Relaxed structures: CsPbCl3

One point defect at a time was put into CsPbCl3: Cl vacancy (site 1 of 2); Cl vacancy (site 2 of 2); Kr interstitial. The perfect cell has 40 atoms. Its lattice was held, and the atoms relaxed.

CsPbCl3 (Pnma), relaxed in r2SCAN:
{"group": "Pnma", "cell": {"a": 8.049, "b": 11.288, "c": 7.836}, "sites": [["Cl", "4c", 0.0112, 0.75, 0.0661], ["Cl", "8d", 0.207, 0.5349, 0.7049], ["Cs", "4c", 0.052, 0.25, 0.486], ["Pb", "4a", 0, 0, 0]]}

CsPbCl3 (Pnma), relaxed in r2SCAN+rVV10:
{"group": "Pnma", "cell": {"a": 8.001, "b": 11.212, "c": 7.706}, "sites": [["Cl", "4c", 0.0073, 0.75, 0.0675], ["Cl", "8d", 0.2012, 0.5353, 0.6977], ["Cs", "4c", 0.0593, 0.25, 0.483], ["Pb", "4a", 0, 0, 0]]}

A neutral Cl vacancy (site 1 of 2) in CsPbCl3 (Pnma), 40-atom cell, relaxed in r2SCAN:
39
Lattice="-8.0488 0 -7.8365 8.0488 0 -7.8365 0 -11.2875 0" pbc="T T T"
Cl 0.139 -2.822 -15.206
Cl -1.627 -10.902 -13.368
Cl -1.627 -6.03 -13.368
Cs 0.352 -8.466 -11.85
Pb 4.003 -11.138 -11.711
Pb 4.003 -5.793 -11.711
Cs -0.336 -2.822 -11.68
Cl -4.026 -8.466 -11.379
Cl 1.602 -5.363 -10.158
Cl 1.602 -0.281 -10.158
Cl 5.676 -5.369 -9.408
Cl -2.382 -5.223 -9.442
Cl -2.382 -0.421 -9.442
Cl 5.676 -0.275 -9.408
Cl -0.158 -8.466 -8.343
Cs 3.571 -2.822 -8.123
Pb -8.016 -11.286 -7.857
Cs -3.671 -8.466 -7.859
Pb -8.016 -5.645 -7.857
Pb -0.03 -11.285 -7.825
Pb -0.03 -5.646 -7.825
Cs -4.34 -2.822 -7.698
Cs 4.531 -8.466 -7.597
Cl 0.063 -2.822 -7.309
Cl 2.363 -10.887 -6.259
Cl 2.363 -6.044 -6.259
Cl -5.676 -10.885 -6.231
Cl -5.676 -6.047 -6.231
Cl -1.701 -10.895 -5.508
Cl -1.701 -6.036 -5.508
Cl 4.212 -2.822 -4.607
Cs 0.492 -8.466 -4.088
Cl -4.043 -2.822 -4.093
Pb 4.038 -5.596 -3.954
Pb 4.038 -0.048 -3.954
Cs -0.514 -2.822 -3.765
Cl 1.678 -5.248 -2.349
Cl 1.678 -0.396 -2.349
Cl -0.02 -8.466 -0.553

A neutral Cl vacancy (site 1 of 2) in CsPbCl3 (Pnma), 40-atom cell, relaxed in PBEsol:
39
Lattice="-7.9996 0 -7.7177 7.9996 0 -7.7177 0 -11.1308 0" pbc="T T T"
Cl 0.161 -2.783 -14.893
Cl -1.621 -10.688 -13.146
Cl -1.621 -6.008 -13.146
Cs 0.435 -8.348 -11.707
Pb 3.984 -10.991 -11.543
Pb 3.984 -5.705 -11.543
Cs -0.398 -2.783 -11.464
Cl -4.061 -8.348 -11.128
Cl 1.596 -5.256 -10.024
Cl 1.596 -0.309 -10.024
Cl 5.633 -5.258 -9.257
Cl -2.372 -5.097 -9.281
Cl -2.372 -0.468 -9.281
Cl 5.633 -0.307 -9.257
Cl -0.157 -8.348 -8.296
Cs 3.514 -2.783 -8.032
Pb -7.976 -11.126 -7.731
Pb -0.022 -11.127 -7.709
Cs -3.568 -8.348 -7.699
Pb -7.976 -5.57 -7.731
Pb -0.022 -5.569 -7.709
Cs -4.387 -2.783 -7.607
Cs 4.528 -8.348 -7.475
Cl 0.119 -2.783 -7.137
Cl -5.636 -10.673 -6.153
Cl 2.349 -10.689 -6.165
Cl -5.636 -6.024 -6.153
Cl 2.349 -6.008 -6.165
Cl -1.68 -10.684 -5.422
Cl -1.68 -6.012 -5.422
Cl 4.225 -2.783 -4.606
Cl -3.995 -2.783 -4.069
Cs 0.519 -8.348 -4.03
Pb 4.008 -5.519 -3.886
Pb 4.008 -0.046 -3.886
Cs -0.548 -2.783 -3.696
Cl 1.657 -5.115 -2.313
Cl 1.657 -0.45 -2.313
Cl -0.091 -8.348 -0.608

A neutral Cl vacancy (site 1 of 2) in CsPbCl3 (Pnma), 40-atom cell, relaxed in r2SCAN+rVV10:
39
Lattice="-8.0009 0 -7.7064 8.0009 0 -7.7064 0 -11.212 0" pbc="T T T"
Cl 0.129 -2.803 -14.958
Cl -1.562 -10.83 -13.098
Cl -1.562 -5.988 -13.098
Cs 0.418 -8.409 -11.674
Pb 3.97 -11.037 -11.489
Pb 3.97 -5.781 -11.489
Cs -0.382 -2.803 -11.48
Cl -3.967 -8.409 -11.214
Cl 1.538 -5.312 -10.029
Cl 1.538 -0.294 -10.029
Cl 5.601 -5.314 -9.189
Cl -2.41 -5.181 -9.244
Cl -2.41 -0.425 -9.244
Cl 5.601 -0.292 -9.189
Cl -0.139 -8.409 -8.208
Cs 3.472 -2.803 -8.01
Cs -3.618 -8.409 -7.732
Pb -7.958 -5.606 -7.732
Pb -0.042 -5.606 -7.687
Pb -7.958 0 -7.732
Pb -0.042 0 -7.687
Cs -4.336 -2.803 -7.55
Cs 4.569 -8.409 -7.453
Cl 0.013 -2.803 -7.156
Cl -5.596 -10.817 -6.166
Cl 2.395 -10.814 -6.222
Cl -5.596 -6.002 -6.166
Cl 2.395 -6.004 -6.222
Cl -1.667 -10.814 -5.354
Cl -1.667 -6.004 -5.354
Cl 4.184 -2.803 -4.576
Cs 0.546 -8.409 -4.062
Cl -4.049 -2.803 -4.005
Pb 4.018 -5.554 -3.903
Pb 4.018 -0.052 -3.903
Cs -0.574 -2.803 -3.657
Cl 1.633 -5.203 -2.371
Cl 1.633 -0.403 -2.371
Cl 0.026 -8.409 -0.568

A neutral Cl vacancy (site 2 of 2) in CsPbCl3 (Pnma), 40-atom cell, relaxed in r2SCAN:
39
Lattice="-8.0488 0 -7.8365 8.0488 0 -7.8365 0 -11.2875 0" pbc="T T T"
Pb -0.003 -5.654 -15.655
Cl 0.09 -2.835 -15.087
Cl -1.7 -10.954 -13.376
Cl -1.642 -6.084 -13.323
Cs 0.43 -8.596 -11.92
Pb -4.058 -11.286 -11.714
Pb -4.024 -5.659 -11.746
Pb 3.932 -5.641 -11.659
Cs -0.427 -2.802 -11.603
Cl -4.222 -8.469 -11.198
Cl 3.997 -8.472 -11.245
Cl 1.671 -0.362 -10.166
Cl -2.301 -5.248 -9.503
Cl 5.721 -0.385 -9.459
Cl 5.685 -5.245 -9.422
Cl -2.36 -0.404 -9.426
Cl -0.069 -8.467 -8.377
Pb 0.111 -5.64 -7.963
Cs -4.395 -2.898 -7.886
Pb -8.021 -0.023 -7.853
Pb 0.016 -11.285 -7.842
Cs 3.736 -2.737 -7.838
Cs 4.464 -8.494 -7.714
Cs -3.577 -8.387 -7.696
Cl 0.19 -2.82 -7.422
Cl -5.658 -10.881 -6.252
Cl 2.365 -10.906 -6.224
Cl -5.758 -6.069 -6.154
Cl 2.383 -6.022 -6.248
Cl -1.845 -5.82 -5.686
Cl -1.641 -10.932 -5.52
Cl 4.146 -2.827 -4.383
Cl -4.052 -2.822 -4.347
Cs 0.288 -8.316 -4.093
Cs -0.462 -2.879 -3.904
Pb -4.008 -0.001 -3.926
Cl 1.666 -5.235 -2.298
Cl 1.643 -0.509 -2.317
Cl -0.082 -8.479 -0.536

A neutral Cl vacancy (site 2 of 2) in CsPbCl3 (Pnma), 40-atom cell, relaxed in PBEsol:
39
Lattice="-7.9996 0 -7.7177 7.9996 0 -7.7177 0 -11.1308 0" pbc="T T T"
Pb -0.004 -5.571 -15.408
Cl 0.132 -2.792 -14.782
Cl -1.685 -10.765 -13.164
Cl -1.624 -6.043 -13.098
Cs 0.475 -8.48 -11.77
Pb -4.003 -5.583 -11.568
Pb -4.035 -11.127 -11.538
Pb 3.926 -5.559 -11.483
Cs -0.495 -2.762 -11.394
Cl -4.245 -8.351 -10.959
Cl 3.9 -8.353 -10.992
Cl 1.665 -0.43 -10.026
Cl -2.3 -5.132 -9.34
Cl -2.347 -0.452 -9.28
Cl 5.697 -0.424 -9.316
Cl 5.639 -5.128 -9.245
Cl -0.116 -8.353 -8.35
Pb 0.094 -5.572 -7.826
Cs -4.43 -2.844 -7.802
Cs 3.653 -2.681 -7.755
Pb 0.016 -11.123 -7.732
Pb -7.969 -0.025 -7.73
Cs 4.488 -8.369 -7.575
Cs -3.517 -8.264 -7.562
Cl 0.214 -2.785 -7.26
Cl -5.608 -10.686 -6.176
Cl 2.374 -5.991 -6.167
Cl 2.358 -10.704 -6.147
Cl -5.708 -6.019 -6.065
Cl -1.803 -5.774 -5.589
Cl -1.627 -10.691 -5.438
Cl -3.953 -2.781 -4.358
Cl 4.135 -2.786 -4.38
Cs 0.34 -8.188 -4.039
Pb -3.977 -11.127 -3.872
Cs -0.493 -2.841 -3.831
Cl 1.641 -5.13 -2.277
Cl 1.646 -0.572 -2.278
Cl -0.111 -8.358 -0.575

A neutral Cl vacancy (site 2 of 2) in CsPbCl3 (Pnma), 40-atom cell, relaxed in r2SCAN+rVV10:
39
Lattice="-8.0009 0 -7.7064 8.0009 0 -7.7064 0 -11.212 0" pbc="T T T"
Pb -0.004 -5.616 -15.399
Cl 0.06 -2.819 -14.815
Cl -1.651 -10.864 -13.105
Cl -1.586 -6.063 -13.048
Cs 0.502 -8.537 -11.75
Pb -4.002 -5.62 -11.555
Pb -4.033 -11.206 -11.512
Pb 3.868 -5.605 -11.443
Cs -0.428 -2.812 -11.366
Cl 4.049 -8.419 -11.078
Cl -4.22 -8.408 -10.99
Cl 1.629 -0.347 -10.041
Cl -2.336 -5.217 -9.295
Cl 5.655 -0.39 -9.261
Cl 5.615 -5.205 -9.228
Cl -2.387 -0.401 -9.211
Cl -0.043 -8.407 -8.256
Pb 0.12 -5.596 -7.861
Cs -4.422 -2.875 -7.775
Pb 0.018 -11.206 -7.71
Cs 3.666 -2.724 -7.72
Pb -7.97 -0.027 -7.723
Cs 4.491 -8.438 -7.572
Cs -3.504 -8.334 -7.549
Cl 0.162 -2.8 -7.294
Cl -5.569 -10.813 -6.21
Cl 2.393 -10.821 -6.166
Cl 2.411 -5.978 -6.206
Cl -5.685 -6.034 -6.102
Cl -1.839 -5.765 -5.567
Cl -1.584 -10.866 -5.377
Cl -4.109 -2.813 -4.263
Cl 4.136 -2.805 -4.307
Cs 0.301 -8.238 -4.058
Pb -3.981 -0.005 -3.866
Cs -0.54 -2.865 -3.819
Cl 1.615 -5.172 -2.31
Cl 1.589 -0.534 -2.33
Cl -0.046 -8.424 -0.545

A neutral Kr interstitial in CsPbCl3 (Pnma), 40-atom cell, relaxed in r2SCAN:
41
Lattice="-8.0488 0 -7.8365 8.0488 0 -7.8365 0 -11.2875 0" pbc="T T T"
Cl 0.336 -8.445 -15.221
Cl -1.63 -11.146 -13.395
Cl -1.63 -5.744 -13.396
Cs -0.2 -2.801 -12.049
Cs -0.076 -8.445 -11.701
Pb 3.947 -11.222 -11.629
Cl -3.768 -8.445 -11.616
Pb 3.947 -5.669 -11.629
Cl 3.29 -8.445 -11.147
Cl 1.528 -5.149 -10.171
Cl 1.528 -0.454 -10.171
Cl -2.416 -5.368 -9.437
Cl -2.416 -0.235 -9.436
Cl 5.609 -5.226 -9.306
Cl 5.609 -0.377 -9.306
Cl -0.208 -8.445 -8.203
Cs 3.477 -2.801 -8.02
Pb -7.958 -11.249 -7.878
Pb -7.958 -5.641 -7.878
Pb -0.091 -5.584 -7.838
Cl -7.649 -2.801 -7.792
Pb -0.091 -0.019 -7.837
Cs -3.89 -8.445 -7.74
Cs -3.993 -2.802 -7.6
Cs 4.567 -8.445 -7.506
Cl -0.183 -2.802 -7.201
Cl 2.494 -11.051 -6.421
Cl 2.494 -5.84 -6.421
Cl -5.623 -11.262 -6.232
Cl -5.623 -5.629 -6.232
Cl -1.745 -10.877 -5.514
Cl -1.745 -6.013 -5.514
Cs 0.925 -8.445 -4.873
Cl 4.054 -2.801 -4.39
Cl -3.954 -2.801 -4.082
Pb 4.03 -5.575 -3.976
Pb 4.03 -0.027 -3.976
Cs -0.415 -2.801 -3.602
Cl 1.543 -11.189 -2.528
Kr -1.429 -8.446 -2.544
Cl 1.544 -5.7 -2.528

A neutral Kr interstitial in CsPbCl3 (Pnma), 40-atom cell, relaxed in PBEsol:
41
Lattice="-7.9996 0 -7.7177 7.9996 0 -7.7177 0 -11.1308 0" pbc="T T T"
Cl 0.31 -8.328 -15.001
Cl -1.616 -10.955 -13.179
Cl -1.616 -5.702 -13.18
Cs -0.27 -2.763 -11.864
Cs -0.074 -8.328 -11.526
Pb 3.917 -11.051 -11.448
Cl -3.761 -8.328 -11.424
Pb 3.917 -5.604 -11.448
Cl 3.229 -8.328 -10.902
Cl 1.5 -5.044 -10.038
Cl 1.499 -0.48 -10.039
Cl -2.406 -5.254 -9.288
Cl -2.407 -0.272 -9.287
Cl 5.59 -5.132 -9.153
Cl 5.59 -0.39 -9.153
Cl -0.24 -8.328 -8.08
Cs 3.409 -2.762 -7.946
Pb -7.898 -11.097 -7.766
Pb -7.898 -5.559 -7.766
Pb -0.089 -5.5 -7.713
Pb -0.089 -0.025 -7.713
Cs -3.786 -8.327 -7.599
Cl -7.522 -2.763 -7.627
Cs -3.951 -2.763 -7.427
Cs 4.597 -8.329 -7.349
Cl -0.172 -2.763 -7.006
Cl 2.489 -10.865 -6.35
Cl 2.489 -5.792 -6.351
Cl -5.54 -11.059 -6.17
Cl -5.542 -5.597 -6.169
Cl -1.751 -10.695 -5.432
Cl -1.752 -5.961 -5.433
Cs 0.92 -8.328 -4.791
Cl 4.134 -2.763 -4.467
Cl -3.925 -2.762 -4
Pb 3.996 -5.489 -3.923
Pb 3.997 -0.037 -3.923
Cs -0.483 -2.762 -3.495
Cl 1.492 -11.071 -2.538
Kr -1.458 -8.326 -2.528
Cl 1.493 -5.584 -2.538

A neutral Kr interstitial in CsPbCl3 (Pnma), 40-atom cell, relaxed in r2SCAN+rVV10:
41
Lattice="-8.0009 0 -7.7064 8.0009 0 -7.7064 0 -11.212 0" pbc="T T T"
Cl 0.391 -8.389 -14.975
Cl -1.604 -11.05 -13.152
Cl -1.604 -5.727 -13.152
Cs -0.265 -2.783 -11.846
Cs -0.064 -8.389 -11.503
Pb 3.922 -11.131 -11.419
Cl -3.729 -8.389 -11.368
Pb 3.922 -5.647 -11.419
Cl 3.25 -8.389 -10.842
Cl 1.467 -5.117 -10.05
Cl 1.467 -0.449 -10.05
Cl -2.417 -5.33 -9.26
Cl -2.417 -0.236 -9.26
Cl 5.56 -5.179 -9.111
Cl 5.56 -0.387 -9.111
Cl -0.217 -8.389 -8.075
Cs 3.401 -2.783 -7.926
Pb -7.899 -11.17 -7.76
Pb -7.899 -5.607 -7.76
Pb -0.081 -5.551 -7.699
Cl -7.572 -2.783 -7.663
Pb -0.081 -0.014 -7.699
Cs -3.828 -8.389 -7.606
Cs -3.963 -2.783 -7.473
Cs 4.607 -8.388 -7.351
Cl -0.195 -2.783 -7.063
Cl 2.524 -10.959 -6.378
Cl 2.523 -5.819 -6.377
Cl -5.545 -11.169 -6.165
Cl -5.545 -5.609 -6.165
Cl -1.716 -10.783 -5.378
Cl -1.715 -5.995 -5.377
Cs 0.952 -8.389 -4.804
Cl 4.005 -2.783 -4.343
Cl -3.957 -2.783 -3.99
Pb 3.997 -5.542 -3.915
Pb 3.997 -0.023 -3.915
Cs -0.454 -2.783 -3.532
Cl 1.477 -11.114 -2.557
Cl 1.477 -5.662 -2.557
Kr -1.414 -8.389 -2.511
